Relaxed structures: PbGeCSi

Biaxial strain was applied to PbGeCSi in the (001) plane. Positive strain is tensile. Indices refer to the conventional cell of the ordered crystal (Pm). The atoms and the rest of the lattice relaxed, so that the only stress is the imposed one.

PbGeCSi (Pm), +0.5% biaxial strain in the (001) plane, relaxed in PBEsol (VASP):
{"group": "Pm", "cell": {"a": 6.761, "b": 3.186, "c": 8.153, "beta": 102.54}, "sites": [["C", "1b", 0.1451, 0.5, 0.6612], ["C", "1b", 0.4812, 0.5, 0.978], ["Ge", "1a", 0.0111, 0, 0.0311], ["Ge", "1a", 0.2616, 0, 0.2996], ["Pb", "1a", 0.6156, 0, 0.8193], ["Pb", "1b", 0.6204, 0.5, 0.2585], ["Si", "1a", 0.1553, 0, 0.5581], ["Si", "1b", 0.2098, 0.5, 0.8941]]}

PbGeCSi (Pm), +1% biaxial strain in the (001) plane, relaxed in PBEsol (VASP):
{"group": "Pm", "cell": {"a": 6.794, "b": 3.202, "c": 8.148, "beta": 102.78}, "sites": [["C", "1b", 0.1462, 0.5, 0.6603], ["C", "1b", 0.4806, 0.5, 0.9787], ["Ge", "1a", 0.0121, 0, 0.0293], ["Ge", "1a", 0.2615, 0, 0.299], ["Pb", "1a", 0.6141, 0, 0.821], ["Pb", "1b", 0.6187, 0.5, 0.2601], ["Si", "1a", 0.1568, 0, 0.5579], ["Si", "1b", 0.21, 0.5, 0.8936]]}

PbGeCSi (Pm), +1.5% biaxial strain in the (001) plane, relaxed in PBEsol (VASP):
{"group": "Pm", "cell": {"a": 6.827, "b": 3.218, "c": 8.138, "beta": 103.09}, "sites": [["C", "1b", 0.1466, 0.5, 0.659], ["C", "1b", 0.4802, 0.5, 0.9794], ["Ge", "1a", 0.0135, 0, 0.0275], ["Ge", "1a", 0.2616, 0, 0.2988], ["Pb", "1a", 0.6129, 0, 0.8229], ["Pb", "1b", 0.6174, 0.5, 0.2619], ["Si", "1a", 0.1573, 0, 0.5574], ["Si", "1b", 0.2103, 0.5, 0.8931]]}

PbGeCSi (Pm), +1.5% biaxial strain in the (001) plane, other dimensions held, relaxed in PBEsol (VASP):
{"group": "Pm", "cell": {"a": 6.836, "b": 3.218, "c": 8.166, "beta": 102.52}, "sites": [["C", "1b", 0.1496, 0.5, 0.6603], ["C", "1b", 0.4799, 0.5, 0.9789], ["Ge", "1a", 0.0133, 0, 0.0278], ["Ge", "1a", 0.2586, 0, 0.2976], ["Pb", "1a", 0.6152, 0, 0.8238], ["Pb", "1b", 0.6132, 0.5, 0.2599], ["Si", "1a", 0.1589, 0, 0.5584], ["Si", "1b", 0.2114, 0.5, 0.8933]]}
